Tetragonal W2Ir3RhAl2 from first principles

W2Ir3RhAl2 was modelled from WRh2Al (P4/mmm) by replacing 75% of the Rh by Ir in an ordered pattern.

Method
Structure relaxed by r2SCAN in a DFT program. Relaxed separately: the hybrid HSE06 and the machine-learned potential PET-MAD-S 1.6.

Computing times, on virtual CPUs of a shared AMD EPYC server
Method | k-points | One run
r2SCAN | 9×9×9 | 1.6 min on 1 CPU
HSE06 | 7×7×7 | 69 s on 6 CPUs
PET-MAD-S 1.6 | n/a | under 1 s on 1 CPU
One run is the wall time to compute the 8-atom cell from scratch, at fixed geometry with those k-points, plus any analysis of its bands, orbitals and charges, which differs between methods.

HSE06 tends to make a metal's bands too wide and its moments too large, so a GGA is often nearer to measurement. The density of states is a broadened average over interpolated bands, and can be 20% or more from the value at the Fermi level itself.

Structure
The crystal is tetragonal, I4mm (No. 107), with a = 4.009 Å, c = 14.016 Å. Its sites are Al 4b (0, 1/2, 0.2507); Ir 2a (0, 0, 0.1337), 2a (0, 0, 0.6340), 2a (0, 0, 0.3667); Rh 2a (0, 0, 0.8640); W 4b (0, 1/2, 0.0001).

Properties
Property | r2SCAN | HSE06 | PET-MAD-S 1.6
Formation energy (eV/atom) | −0.661 | −0.757 | −0.631
Volume per atom (Å³) | 14.08 | 13.92 | 14.19
Bulk modulus (GPa) | 291 | 303 | 230
Density of states within 0.4 eV of E_F (states/eV per atom) | 0.28 | 0.19 | n/a
Shear modulus (GPa) | 177 | 184 | 145
Debye temperature from elasticity (K) | 452 | 460 | 409

It has no band gap in r2SCAN, and the states at the Fermi level are mainly W d and Ir d. It has none in HSE06 either.

Stability
At 0 K, PBEsol in a DFT program finds no imaginary vibration at the zone centre. Its r2SCAN energy of mixing from WRh2Al and WIr2Al in the P4/mmm structure is −5 meV/atom.